Relaxed structures: Ba2ZrO4

A uniaxial stress strained Ba2ZrO4 along [100]. Positive strain is tensile. The atoms and the rest of the lattice relaxed, so that the only stress is the imposed one.

Ba2ZrO4 (I4/mmm), relaxed in WC (Quantum ESPRESSO):
{"group": "I4/mmm", "cell": {"a": 4.176, "c": 13.382}, "sites": [["Ba", "4e", 0, 0, 0.3531], ["O", "4c", 0, 0.5, 0], ["O", "4e", 0, 0, 0.1578], ["Zr", "2a", 0, 0, 0]]}

Ba2ZrO4 (I4/mmm), relaxed in vdW-DF (SIESTA):
{"group": "I4/mmm", "cell": {"a": 4.264, "c": 13.766}, "sites": [["Ba", "4e", 0, 0, 0.3526], ["O", "4c", 0, 0.5, 0], ["O", "4e", 0, 0, 0.1566], ["Zr", "2a", 0, 0, 0]]}

Ba2ZrO4 (I4/mmm), -1% uniaxial strain along [100], relaxed in r2SCAN (VASP) (doubtful: two programs disagree under PBEsol):
{"group": "Immm", "cell": {"a": 4.155, "b": 4.204, "c": 13.511}, "sites": [["Ba", "4i", 0, 0, 0.3523], ["O", "2b", 0, 0.5, 0.5], ["O", "2d", 0, 0.5, 0], ["O", "4i", 0, 0, 0.1572], ["Zr", "2a", 0, 0, 0]]}

Ba2ZrO4 (I4/mmm), -1% uniaxial strain along [100], relaxed in PBEsol (VASP) (doubtful: two programs disagree under PBEsol):
{"group": "Immm", "cell": {"a": 4.131, "b": 4.18, "c": 13.364}, "sites": [["Ba", "4i", 0, 0, 0.3526], ["O", "2b", 0, 0.5, 0.5], ["O", "2d", 0, 0.5, 0], ["O", "4i", 0, 0, 0.1583], ["Zr", "2a", 0, 0, 0]]}

Ba2ZrO4 (I4/mmm), -1% uniaxial strain along [100], relaxed in WC (Quantum ESPRESSO):
{"group": "Immm", "cell": {"a": 4.134, "b": 4.183, "c": 13.421}, "sites": [["Ba", "4i", 0, 0, 0.3528], ["O", "2b", 0, 0.5, 0.5], ["O", "2d", 0, 0.5, 0], ["O", "4i", 0, 0, 0.1577], ["Zr", "2a", 0, 0, 0]]}

Ba2ZrO4 (I4/mmm), -1% uniaxial strain along [100], relaxed in vdW-DF (SIESTA):
{"group": "Immm", "cell": {"a": 4.221, "b": 4.271, "c": 13.806}, "sites": [["Ba", "4i", 0, 0, 0.3524], ["O", "2b", 0, 0.5, 0.5], ["O", "2d", 0, 0.5, 0], ["O", "4i", 0, 0, 0.1565], ["Zr", "2a", 0, 0, 0]]}

Ba2ZrO4 (I4/mmm), +1% uniaxial strain along [100], relaxed in r2SCAN (VASP) (doubtful: two programs disagree under PBEsol):
{"group": "Immm", "cell": {"a": 4.19, "b": 4.239, "c": 13.433}, "sites": [["Ba", "4i", 0, 0, 0.3528], ["O", "2b", 0, 0.5, 0.5], ["O", "2d", 0, 0.5, 0], ["O", "4i", 0, 0, 0.1575], ["Zr", "2a", 0, 0, 0]]}

Ba2ZrO4 (I4/mmm), +1% uniaxial strain along [100], relaxed in PBEsol (VASP) (doubtful: two programs disagree under PBEsol):
{"group": "Immm", "cell": {"a": 4.167, "b": 4.215, "c": 13.285}, "sites": [["Ba", "4i", 0, 0, 0.3532], ["O", "2b", 0, 0.5, 0.5], ["O", "2d", 0, 0.5, 0], ["O", "4i", 0, 0, 0.1586], ["Zr", "2a", 0, 0, 0]]}

Ba2ZrO4 (I4/mmm), +1% uniaxial strain along [100], relaxed in vdW-DF (SIESTA):
{"group": "Immm", "cell": {"a": 4.256, "b": 4.306, "c": 13.728}, "sites": [["Ba", "4i", 0, 0, 0.3529], ["O", "2b", 0, 0.5, 0.5], ["O", "2d", 0, 0.5, 0], ["O", "4i", 0, 0, 0.1567], ["Zr", "2a", 0, 0, 0]]}

Ba2ZrO4 (I4/mmm), +2% uniaxial strain along [100], relaxed in r2SCAN (VASP) (doubtful: two programs disagree under PBEsol):
{"group": "Immm", "cell": {"a": 4.184, "b": 4.281, "c": 13.394}, "sites": [["Ba", "4i", 0, 0, 0.353], ["O", "2b", 0, 0.5, 0.5], ["O", "2d", 0, 0.5, 0], ["O", "4i", 0, 0, 0.1576], ["Zr", "2a", 0, 0, 0]]}

Ba2ZrO4 (I4/mmm), +2% uniaxial strain along [100], relaxed in PBEsol (VASP) (doubtful: two programs disagree under PBEsol):
{"group": "Immm", "cell": {"a": 4.161, "b": 4.257, "c": 13.247}, "sites": [["Ba", "4i", 0, 0, 0.3534], ["O", "2b", 0, 0.5, 0.5], ["O", "2d", 0, 0.5, 0], ["O", "4i", 0, 0, 0.1587], ["Zr", "2a", 0, 0, 0]]}

Ba2ZrO4 (I4/mmm), +2% uniaxial strain along [100], relaxed in vdW-DF (SIESTA):
{"group": "Immm", "cell": {"a": 4.25, "b": 4.349, "c": 13.688}, "sites": [["Ba", "4i", 0, 0, 0.3531], ["O", "2b", 0, 0.5, 0.5], ["O", "2d", 0, 0.5, 0], ["O", "4i", 0, 0, 0.1568], ["Zr", "2a", 0, 0, 0]]}

Ba2ZrO4 (I4/mmm), +2% uniaxial strain along [100], other dimensions held, relaxed in r2SCAN (VASP) (doubtful: two programs disagree under PBEsol):
{"group": "Immm", "cell": {"a": 4.197, "b": 4.281, "c": 13.473}, "sites": [["Ba", "4i", 0, 0, 0.3531], ["O", "2b", 0, 0.5, 0.5], ["O", "2d", 0, 0.5, 0], ["O", "4i", 0, 0, 0.1571], ["Zr", "2a", 0, 0, 0]]}

Ba2ZrO4 (I4/mmm), +2% uniaxial strain along [100], other dimensions held, relaxed in PBEsol (VASP) (doubtful: two programs disagree under PBEsol):
{"group": "Immm", "cell": {"a": 4.173, "b": 4.257, "c": 13.324}, "sites": [["Ba", "4i", 0, 0, 0.3534], ["O", "2b", 0, 0.5, 0.5], ["O", "2d", 0, 0.5, 0], ["O", "4i", 0, 0, 0.1582], ["Zr", "2a", 0, 0, 0]]}

Ba2ZrO4 (I4/mmm), +2% uniaxial strain along [100], other dimensions held, relaxed in vdW-DF (SIESTA):
{"group": "Immm", "cell": {"a": 4.264, "b": 4.349, "c": 13.767}, "sites": [["Ba", "4i", 0, 0, 0.3532], ["O", "2b", 0, 0.5, 0.5], ["O", "2d", 0, 0.5, 0], ["O", "4i", 0, 0, 0.1563], ["Zr", "2a", 0, 0, 0]]}
